Tetragonal PbH2GeO4 from first principles

PbH2GeO4 was modelled from SrH2GeO4 (I-42d) by replacing Sr by Pb.

Structure relaxed by r2SCAN in the program VASP. Also run on that structure: the hybrid HSE06@PBE (GPAW). Relaxed separately: PBEsol (VASP).

Computing times, on virtual CPUs of a shared Intel Xeon server
Method | k-points | One run
r2SCAN (VASP) | 5×5×5 | not given
PBEsol (VASP) | 5×5×5 | not given
mBJ (VASP) | 5×5×5 | not given
HSE06@PBE (GPAW) | 3×3×3 | 2.6 min on 4 CPUs
One run is the wall time to compute the 16-atom cell from scratch, at fixed geometry with those k-points, plus any analysis of its bands, orbitals and charges, which differs between methods.

A machine-learned potential finds that this structure, once disturbed, distorts and gains at least 20 meV per atom. Spin-orbit coupling is left out of the properties listed below, though the crystal holds Pb.

The crystal is tetragonal (I-42d). Its primitive cell in fractional coordinates:
a, b, c = 6.242, 6.242, 6.242 Å; α, β, γ = 107.4°, 107.4°, 113.69°
H 0.875 0.2999 0.9249
H 0.7001 0.625 0.5751
H 0.0499 0.125 0.4249
H 0.375 0.9501 0.0751
O 0.2406 0.9805 0.9164
O 0.0195 0.9358 0.2601
O 0.6758 0.7594 0.7399
O 0.0642 0.3242 0.0836
O 0.5094 0.9258 0.2399
O 0.6858 0.2695 0.7601
O 0.0742 0.3142 0.5836
O 0.7305 0.4906 0.4164
Ge 0 0 0
Ge 0.75 0.25 0.5
Pb 0.5 0.5 0
Pb 0.25 0.75 0.5

Method | Band gap (eV) | Formation energy (eV/atom) | Volume per atom (Å³) | Harmonic-mean electron mass (m_e)
r2SCAN | 4.37 | −1.409 | 11.65 | 1.980
HSE06@PBE | 5.20 | n/a | n/a | n/a
PBEsol | 3.82 | −1.398 | 11.57 | n/a

In r2SCAN the gap is indirect; the valence edge is mainly O p and Pb s; the conduction edge is mainly Pb p and O p.

At 0 K, the machine-learned potential SevenNet-l3i5 finds it unstable, with imaginary vibration at the zone centre (down to 690i cm⁻¹).